Computed properties of LiFe6In3Sb3 (P-6m2)

LiFe6In3Sb3 was modelled from LiCo6In3Sb3 (P-6m2; itself made from LiCo6Ge6 by substitution) by replacing Co by Fe.

Method
PBEsol: plane-wave DFT (VASP), gave the structure
SevenNet-0: machine-learned potential, relaxed for itself

Computing times, on virtual CPUs of a shared server
Method | k-points | One run
PBEsol (VASP) | 7×7×4 | 3.9 min on 8 CPUs
SevenNet-0 | n/a | under 1 s on 1 CPU
One run is the wall time to compute the 13-atom cell from scratch, at fixed geometry with those k-points, plus any analysis of its bands, orbitals and charges, which differs between methods.

The density of states is a broadened average over interpolated bands, and can be 20% or more from the value at the Fermi level itself. Bulk LiFe6In3Sb3 was computed with parallel spins. At its relaxed geometry under PBEsol, one antiparallel start ends about 100 meV per magnetic atom higher, and no other order was tried.

Properties
Property | Method and value
Formation energy (eV/atom) | PBEsol gives 0.024, SevenNet-0 gives −0.033
Spin moment per atom (μB) | PBEsol gives 0.88
Volume per atom (Å³) | PBEsol gives 16.18, SevenNet-0 gives 16.86
Density of states within 0.4 eV of E_F (states/eV per atom) | PBEsol gives 0.83

It has no band gap in PBEsol, and the states at the Fermi level are mainly Fe d.

Stability
At 0 K, SevenNet-0 finds a vibration that is very soft or unstable. In PBEsol it is unstable against its elements.

Structure
The crystal is hexagonal (P-6m2). Its primitive cell in POSCAR format:
LiFe6In3Sb3
1.0
5.3076 0 0
-2.6538 4.5965 0
0 0 8.619
Li Fe In Sb
1 6 3 3
Direct
0 0 0
0.501 0.499 0.2523
0.998 0.499 0.2523
0.501 0.002 0.7477
0.501 0.499 0.7477
0.998 0.499 0.7477
0.501 0.002 0.2523
0 0 0.3077
0 0 0.6923
0.3333 0.6667 0
0.6667 0.3333 0
0.3333 0.6667 0.5
0.6667 0.3333 0.5